Computed properties of Bi2OTe2 (Cmc21)

Bi2OTe2 was derived from Bi2OS2 (Cmc21) by replacing S by Te.

Method
The geometry is from r2SCAN (our DFT code, 500 eV cutoff) under symmetry constraints. Single-point runs followed with the hybrid HSE06 (our DFT code). Values from PBEsol (our DFT code) follow a separate relaxation.

Computing times, on virtual CPUs of a shared AMD EPYC server
Method | k-points | One run
r2SCAN (our DFT code) | 7×4×7 | 3.5 min on 1 CPU
PBEsol (our DFT code) | 7×4×7 | 2 min on 1 CPU
mBEEF (VASP) | 7×4×7 | not given
revTPSS (VASP) | 7×4×7 | not given
HSE06 (our DFT code) | 4×2×4 | 89 s on 2 CPUs
Hartree-Fock (our DFT code) | 4×2×4 | 4 min on 2 CPUs
One run is the wall time to compute the 10-atom cell from scratch, at fixed geometry with those k-points, plus any analysis of its bands, orbitals and charges, which differs between methods.

Spin-orbit coupling is left out of the properties listed below, though the crystal holds Bi and Te.

Properties
Property | Method and value
Band gap (eV) | r2SCAN gives 0.97, HSE06 gives 1.18, PBEsol gives 0.60
Formation energy (eV/atom) | r2SCAN gives −0.494, PBEsol gives −0.458
Volume per atom (Å³) | r2SCAN gives 29.82, PBEsol gives 28.08
Bulk modulus (GPa) | PBEsol gives 35
Harmonic-mean electron mass (m_e) | r2SCAN gives 0.221

In r2SCAN the gap is indirect; the valence edge is mainly Te p; the conduction edge is mainly Bi p. Hartree-Fock typically makes a semiconductor's gap 5.9 eV too wide. Hartree-Fock in our DFT code disagrees on the band gap, giving 5.60 eV.

Stability
At 0 K, r2SCAN finds a vibration that is very soft or unstable, though PBEsol finds no imaginary vibration at the zone centre.

Structure
The crystal is orthorhombic (Cmc21). Its primitive cell in extended XYZ format, in Å:
10
Lattice="4.2012 0 0 0 0 8.5067 2.1006 -8.3428 0" pbc="T T T"
O 2.101 -6.535 1.998
O 4.201 -1.808 6.251
Te 2.101 -3.631 0.024
Te 4.201 -4.712 4.278
Te 2.101 -0.864 3.018
Te 4.201 -7.479 7.271
Bi 2.101 -7.299 3.987
Bi 4.201 -1.043 8.24
Bi 2.101 -2.735 5.558
Bi 4.201 -5.607 1.305